Relaxed structures: LaInO3

The amount of Ga in LaInO3 was varied, by putting it in place of one In atom in cells of 40 and 20 atoms. In each cell the atoms and the lattice relaxed.

LaInO3 (Pnma), relaxed in r2SCAN+SOC:
{"group": "Pnma", "cell": {"a": 5.949, "b": 8.25, "c": 5.735}, "sites": [["In", "4a", 0, 0, 0], ["La", "4c", 0.0533, 0.25, 0.4846], ["O", "4c", 0.0448, 0.75, 0.1129], ["O", "8d", 0.1983, 0.5598, 0.696]]}

Ga substituting for In in LaInO3 (Pnma), 12.5% Ga, relaxed in HSE06:
{"group": "P-1", "cell": {"a": 8.192, "b": 8.202, "c": 9.965, "alpha": 113.47, "beta": 113.18, "gamma": 92.06}, "sites": [["Ga", "1a", 0, 0, 0], ["In", "1c", 0, 0.5, 0], ["In", "1d", 0.5, 0, 0], ["In", "1e", 0.5, 0.5, 0], ["In", "2i", 0.248, 0.7489, 0.499], ["In", "2i", 0.2498, 0.2489, 0.5015], ["La", "2i", 0.0893, 0.1411, 0.7569], ["La", "2i", 0.1038, 0.6649, 0.7529], ["La", "2i", 0.3902, 0.8421, 0.2461], ["La", "2i", 0.4039, 0.3514, 0.2498], ["O", "2i", 0.0337, 0.8335, 0.5659], ["O", "2i", 0.0449, 0.5913, 0.2483], ["O", "2i", 0.0754, 0.7874, 0.0526], ["O", "2i", 0.1509, 0.1852, 0.2376], ["O", "2i", 0.2138, 0.0233, 0.9506], ["O", "2i", 0.2234, 0.5252, 0.5556], ["O", "2i", 0.2707, 0.9684, 0.4368], ["O", "2i", 0.28, 0.4825, 0.0636], ["O", "2i", 0.3402, 0.2902, 0.7509], ["O", "2i", 0.4193, 0.7195, 0.9387], ["O", "2i", 0.4503, 0.9091, 0.7504], ["O", "2i", 0.4714, 0.6665, 0.4437]]}

Ga substituting for In in LaInO3 (Pnma), 12.5% Ga, relaxed in PBEsol:
{"group": "P-1", "cell": {"a": 8.182, "b": 8.193, "c": 9.938, "alpha": 113.43, "beta": 113.16, "gamma": 92.22}, "sites": [["Ga", "1a", 0, 0, 0], ["In", "1c", 0, 0.5, 0], ["In", "1d", 0.5, 0, 0], ["In", "1e", 0.5, 0.5, 0], ["In", "2i", 0.2479, 0.7489, 0.4989], ["In", "2i", 0.2498, 0.2489, 0.5015], ["La", "2i", 0.0881, 0.1416, 0.7572], ["La", "2i", 0.1034, 0.6663, 0.753], ["La", "2i", 0.3907, 0.8404, 0.246], ["La", "2i", 0.4054, 0.3507, 0.25], ["O", "2i", 0.0349, 0.835, 0.5675], ["O", "2i", 0.0424, 0.5907, 0.2483], ["O", "2i", 0.077, 0.7882, 0.0532], ["O", "2i", 0.1514, 0.1861, 0.2376], ["O", "2i", 0.2139, 0.0242, 0.9503], ["O", "2i", 0.223, 0.5256, 0.557], ["O", "2i", 0.2709, 0.968, 0.4355], ["O", "2i", 0.2805, 0.4822, 0.0652], ["O", "2i", 0.3395, 0.2877, 0.7509], ["O", "2i", 0.4177, 0.7183, 0.9371], ["O", "2i", 0.4521, 0.9098, 0.7502], ["O", "2i", 0.4704, 0.6647, 0.4425]]}

Ga substituting for In in LaInO3 (Pnma), 12.5% Ga, relaxed in r2SCAN:
{"group": "P-1", "cell": {"a": 8.209, "b": 8.219, "c": 9.986, "alpha": 113.51, "beta": 113.27, "gamma": 91.91}, "sites": [["Ga", "1a", 0, 0, 0], ["In", "1c", 0, 0.5, 0], ["In", "1d", 0.5, 0, 0], ["In", "1e", 0.5, 0.5, 0], ["In", "2i", 0.248, 0.7488, 0.4989], ["In", "2i", 0.2499, 0.2486, 0.5013], ["La", "2i", 0.0907, 0.1409, 0.7568], ["La", "2i", 0.104, 0.6639, 0.7526], ["La", "2i", 0.3897, 0.8436, 0.2459], ["La", "2i", 0.4025, 0.3517, 0.2498], ["O", "2i", 0.033, 0.8331, 0.5642], ["O", "2i", 0.0466, 0.5912, 0.2484], ["O", "2i", 0.074, 0.7871, 0.051], ["O", "2i", 0.1509, 0.1824, 0.2375], ["O", "2i", 0.2144, 0.0234, 0.9518], ["O", "2i", 0.2224, 0.5242, 0.554], ["O", "2i", 0.2717, 0.969, 0.4381], ["O", "2i", 0.2794, 0.4824, 0.0627], ["O", "2i", 0.3404, 0.2916, 0.7509], ["O", "2i", 0.42, 0.7197, 0.9394], ["O", "2i", 0.448, 0.909, 0.7503], ["O", "2i", 0.4719, 0.667, 0.445]]}

Ga substituting for In in LaInO3 (Pnma), 12.5% Ga, relaxed in r2SCAN+SOC:
{"group": "P-1", "cell": {"a": 8.208, "b": 8.218, "c": 9.985, "alpha": 113.52, "beta": 113.27, "gamma": 91.9}, "sites": [["Ga", "1a", 0, 0, 0], ["In", "1c", 0, 0.5, 0], ["In", "1d", 0.5, 0, 0], ["In", "1e", 0.5, 0.5, 0], ["In", "2i", 0.2481, 0.7489, 0.4989], ["In", "2i", 0.2499, 0.2487, 0.5013], ["La", "2i", 0.0907, 0.1408, 0.7568], ["La", "2i", 0.104, 0.6638, 0.7527], ["La", "2i", 0.3897, 0.8436, 0.2459], ["La", "2i", 0.4024, 0.3517, 0.2498], ["O", "2i", 0.033, 0.8331, 0.5643], ["O", "2i", 0.0465, 0.5912, 0.2484], ["O", "2i", 0.0741, 0.7871, 0.051], ["O", "2i", 0.1508, 0.1825, 0.2375], ["O", "2i", 0.2144, 0.0233, 0.9517], ["O", "2i", 0.2225, 0.5243, 0.5541], ["O", "2i", 0.2717, 0.969, 0.4381], ["O", "2i", 0.2795, 0.4824, 0.0627], ["O", "2i", 0.3404, 0.2917, 0.7509], ["O", "2i", 0.4201, 0.7197, 0.9393], ["O", "2i", 0.4481, 0.909, 0.7503], ["O", "2i", 0.4719, 0.667, 0.4449]]}

Ga substituting for In in LaInO3 (Pnma), 25% Ga, relaxed in HSE06:
20
Lattice="0.0037 -0.0064 5.6587 5.8526 0.0197 0.0039 0.0272 8.1447 -0.0093" pbc="T T T"
Ga 0 0 0
In 0.014 4.072 -0.005
La 3.255 1.996 0.081
O 0.238 6.216 0.58
O 1.677 0.442 1.099
O 1.784 3.605 1.096
O 4.715 0.437 1.613
O 4.712 3.582 1.717
O 3.181 6.132 2.223
La 0.299 1.978 2.74
In 2.928 0.007 2.831
In 2.942 4.079 2.827
La 5.584 6.18 2.913
O 2.702 2.026 3.43
O 1.172 4.575 3.936
O 1.169 7.721 4.04
O 4.099 4.553 4.558
O 4.207 7.716 4.555
O 5.645 1.942 5.073
La 2.628 6.162 5.573

Ga substituting for In in LaInO3 (Pnma), 25% Ga, relaxed in PBEsol:
20
Lattice="0.0037 -0.007 5.6448 5.8514 0.0174 0.0038 0.0241 8.1253 -0.0101" pbc="T T T"
Ga 0 0 0
In 0.012 4.063 -0.005
La 3.265 1.989 0.087
O 0.24 6.202 0.589
O 1.679 0.448 1.086
O 1.786 3.582 1.086
O 4.72 0.439 1.616
O 4.712 3.558 1.718
O 3.186 6.115 2.201
La 0.309 1.972 2.73
In 2.928 0.005 2.824
In 2.94 4.068 2.819
La 5.57 6.164 2.908
O 2.693 2.021 3.438
O 1.168 4.578 3.92
O 1.159 7.697 4.022
O 4.093 4.554 4.552
O 4.2 7.688 4.552
O 5.639 1.934 5.05
La 2.614 6.147 5.551

Ga substituting for In in LaInO3 (Pnma), 25% Ga, relaxed in r2SCAN:
20
Lattice="0.003 -0.0067 5.6795 5.852 0.0158 0.0032 0.0217 8.1561 -0.0097" pbc="T T T"
Ga 0 0 0
In 0.011 4.078 -0.005
La 3.24 1.998 0.076
O 0.221 6.225 0.567
O 1.666 0.432 1.106
O 1.785 3.623 1.096
O 4.708 0.426 1.612
O 4.712 3.599 1.727
O 3.164 6.138 2.243
In 2.928 0.005 2.841
La 0.284 1.981 2.759
In 2.938 4.083 2.837
La 5.593 6.184 2.914
O 2.713 2.028 3.43
O 1.165 4.566 3.946
O 1.169 7.74 4.061
O 4.092 4.542 4.577
O 4.21 7.733 4.567
O 5.656 1.94 5.106
La 2.636 6.167 5.597

Ga substituting for In in LaInO3 (Pnma), 25% Ga, relaxed in r2SCAN+SOC:
20
Lattice="0.003 -0.0068 5.6793 5.8515 0.0158 0.0032 0.0218 8.1561 -0.0098" pbc="T T T"
Ga 0 0 0
In 0.011 4.078 -0.005
La 3.24 1.998 0.076
O 0.221 6.225 0.567
O 1.666 0.432 1.106
O 1.784 3.622 1.096
O 4.707 0.426 1.612
O 4.711 3.599 1.726
O 3.164 6.138 2.243
In 2.927 0.005 2.841
La 0.284 1.981 2.759
In 2.938 4.083 2.836
La 5.592 6.184 2.913
O 2.713 2.028 3.43
O 1.165 4.567 3.946
O 1.169 7.739 4.061
O 4.092 4.543 4.577
O 4.21 7.733 4.567
O 5.655 1.94 5.106
La 2.636 6.168 5.597
